Relaxed structures: K4ICl3

One point defect at a time was put into K4ICl3: K vacancy (next to 4 Cl and 2 I); K vacancy (next to 6 Cl); O interstitial. The perfect cell has 32 atoms. Its lattice was held, and the atoms relaxed.

A neutral K vacancy (next to 4 Cl and 2 I) in K4ICl3 (Pm-3m), 32-atom cell, spin-polarized, relaxed in r2SCAN (VASP):
{"group": "I4/mmm", "cell": {"a": 13.104, "c": 13.104}, "sites": [["Cl", "8f", 0.25, 0.25, 0.25], ["Cl", "8i", 0, 0.2725, 0], ["Cl", "8j", 0, 0.2352, 0.5], ["I", "4d", 0, 0.5, 0.25], ["I", "4e", 0, 0, 0.1254], ["K", "2b", 0, 0, 0.5], ["K", "4c", 0, 0.5, 0], ["K", "8h", 0.2461, 0.2461, 0], ["K", "16n", 0, 0.2454, 0.2405]]}

A neutral K vacancy (next to 4 Cl and 2 I) in K4ICl3 (Pm-3m), 32-atom cell, spin-polarized, relaxed in PBEsol (VASP):
{"group": "I4/mmm", "cell": {"a": 13.003, "c": 13.003}, "sites": [["Cl", "8f", 0.25, 0.25, 0.25], ["Cl", "8i", 0, 0.2722, 0], ["Cl", "8j", 0, 0.2346, 0.5], ["I", "4d", 0, 0.5, 0.25], ["I", "4e", 0, 0, 0.1235], ["K", "2b", 0, 0, 0.5], ["K", "4c", 0, 0.5, 0], ["K", "8h", 0.2467, 0.2467, 0], ["K", "16n", 0, 0.2452, 0.2398]]}

A neutral K vacancy (next to 6 Cl) in K4ICl3 (Pm-3m), 32-atom cell, spin-polarized, relaxed in r2SCAN (VASP):
{"group": "Im-3m", "cell": {"a": 13.104}, "sites": [["Cl", "12d", 0, 0.25, 0.5], ["Cl", "12e", 0, 0, 0.2653], ["I", "8c", 0.25, 0.25, 0.25], ["K", "6b", 0, 0, 0.5], ["K", "24h", 0, 0.2459, 0.2459]]}

A neutral K vacancy (next to 6 Cl) in K4ICl3 (Pm-3m), 32-atom cell, spin-polarized, relaxed in PBEsol (VASP):
{"group": "Im-3m", "cell": {"a": 13.003}, "sites": [["Cl", "12d", 0, 0.25, 0.5], ["Cl", "12e", 0, 0, 0.2656], ["I", "8c", 0.25, 0.25, 0.25], ["K", "6b", 0, 0, 0.5], ["K", "24h", 0, 0.2458, 0.2458]]}

A neutral O interstitial in K4ICl3 (Pm-3m), 32-atom cell, relaxed in r2SCAN (VASP):
{"group": "R3m", "cell": {"a": 18.531, "c": 11.348}, "sites": [["Cl", "9b", 0.0857, 0.1713, 0.904], ["Cl", "9b", 0.1644, 0.0822, 0.5725], ["Cl", "18c", 0.0035, 0.2514, 0.2447], ["I", "3a", 0, 0, 0.2965], ["I", "9b", 0.1725, 0.3449, 0.5863], ["K", "3a", 0, 0, 0.747], ["K", "9b", 0.0919, 0.1839, 0.4159], ["K", "9b", 0.1555, 0.0778, 0.0832], ["K", "9b", 0.1673, 0.3346, 0.0722], ["K", "18c", 0.001, 0.2499, 0.7431], ["O", "3a", 0, 0, 0.127]]}

A neutral O interstitial in K4ICl3 (Pm-3m), 32-atom cell, relaxed in PBEsol (VASP):
{"group": "R3m", "cell": {"a": 18.389, "c": 11.261}, "sites": [["Cl", "9b", 0.0853, 0.1705, 0.9034], ["Cl", "9b", 0.1643, 0.0822, 0.5713], ["Cl", "18c", 0.0037, 0.2522, 0.2437], ["I", "3a", 0, 0, 0.3088], ["I", "9b", 0.1732, 0.3465, 0.5877], ["K", "3a", 0, 0, 0.7438], ["K", "9b", 0.0937, 0.1875, 0.4135], ["K", "9b", 0.1539, 0.077, 0.0846], ["K", "9b", 0.1674, 0.3347, 0.0706], ["K", "18c", 0.0009, 0.2491, 0.7424], ["O", "3a", 0, 0, 0.1373]]}
